Relaxed structures: CuS2

The amount of Se in CuS2 was varied, by putting it in place of one S atom in cells of 24 and 12 atoms. In each cell the atoms and the lattice relaxed.

CuS2 (Pa-3), relaxed in optB88-vdW (SIESTA):
{"group": "Pa-3", "cell": {"a": 5.871}, "sites": [["Cu", "4a", 0, 0, 0], ["S", "8c", 0.1022, 0.6022, 0.8978]]}

Se substituting for S in CuS2 (Pa-3), 6.25% Se, relaxed in r2SCAN (VASP):
{"group": "R3", "cell": {"a": 8.208, "c": 20.137}, "sites": [["Cu", "3a", 0, 0, 0.0004], ["Cu", "3a", 0, 0, 0.5001], ["Cu", "9b", 0.0004, 0.5004, 0.5005], ["Cu", "9b", 0.0092, 0.5039, 0.9993], ["S", "3a", 0, 0, 0.1992], ["S", "3a", 0, 0, 0.2996], ["S", "3a", 0, 0, 0.8041], ["S", "9b", 0.0336, 0.2663, 0.0667], ["S", "9b", 0.0338, 0.2672, 0.5663], ["S", "9b", 0.1001, 0.6995, 0.1004], ["S", "9b", 0.1002, 0.6992, 0.6001], ["Se", "3a", 0, 0, 0.6967]]}

Se substituting for S in CuS2 (Pa-3), 6.25% Se, relaxed in PBEsol (GPAW):
{"group": "R3", "cell": {"a": 8.121, "c": 19.903}, "sites": [["Cu", "3a", 0, 0, 0.4997], ["Cu", "3a", 0, 0, 0.9998], ["Cu", "9b", 0.1667, 0.3334, 0.3331], ["Cu", "9b", 0.1711, 0.3433, 0.8339], ["S", "3a", 0, 0, 0.1996], ["S", "3a", 0, 0, 0.3022], ["S", "3a", 0, 0, 0.6946], ["S", "9b", 0.0296, 0.7654, 0.5662], ["S", "9b", 0.03, 0.7654, 0.0658], ["S", "9b", 0.0986, 0.4012, 0.6005], ["S", "9b", 0.099, 0.4016, 0.1003], ["Se", "3a", 0, 0, 0.8044]]}

Se substituting for S in CuS2 (Pa-3), 6.25% Se, relaxed in optB88-vdW (SIESTA):
{"group": "R3", "cell": {"a": 8.337, "c": 20.442}, "sites": [["Cu", "3a", 0, 0, 0.0002], ["Cu", "3a", 0, 0, 0.5002], ["Cu", "9b", 0.0004, 0.5001, 0.0002], ["Cu", "9b", 0.0114, 0.5049, 0.4992], ["S", "3a", 0, 0, 0.306], ["S", "3a", 0, 0, 0.6979], ["S", "3a", 0, 0, 0.8], ["S", "9b", 0.0313, 0.2658, 0.0662], ["S", "9b", 0.0316, 0.2655, 0.5664], ["S", "9b", 0.0988, 0.6969, 0.6007], ["S", "9b", 0.099, 0.6968, 0.1004], ["Se", "3a", 0, 0, 0.1962]]}

Se substituting for S in CuS2 (Pa-3), 12.5% Se, relaxed in r2SCAN (VASP):
{"group": "R3", "cell": {"a": 8.239, "c": 10.12}, "sites": [["Cu", "3a", 0, 0, 0.9995], ["Cu", "9b", 0.0095, 0.505, 0], ["S", "3a", 0, 0, 0.3935], ["S", "9b", 0.0348, 0.7674, 0.867], ["S", "9b", 0.1005, 0.4011, 0.7995], ["Se", "3a", 0, 0, 0.6076]]}

Se substituting for S in CuS2 (Pa-3), 12.5% Se, relaxed in PBEsol (GPAW):
{"group": "R3", "cell": {"a": 8.157, "c": 9.989}, "sites": [["Cu", "3a", 0, 0, 0.5011], ["Cu", "9b", 0.1713, 0.8281, 0.8329], ["S", "3a", 0, 0, 0.1084], ["S", "9b", 0.03, 0.2641, 0.3682], ["S", "9b", 0.0991, 0.6986, 0.2992], ["Se", "3a", 0, 0, 0.8895]]}

Se substituting for S in CuS2 (Pa-3), 12.5% Se, relaxed in optB88-vdW (SIESTA):
{"group": "R3", "cell": {"a": 8.377, "c": 10.27}, "sites": [["Cu", "3a", 0, 0, 0.4991], ["Cu", "9b", 0.0113, 0.5063, 0.5009], ["S", "3a", 0, 0, 0.8907], ["S", "9b", 0.0328, 0.7663, 0.3674], ["S", "9b", 0.0994, 0.4023, 0.2986], ["Se", "3a", 0, 0, 0.1096]]}
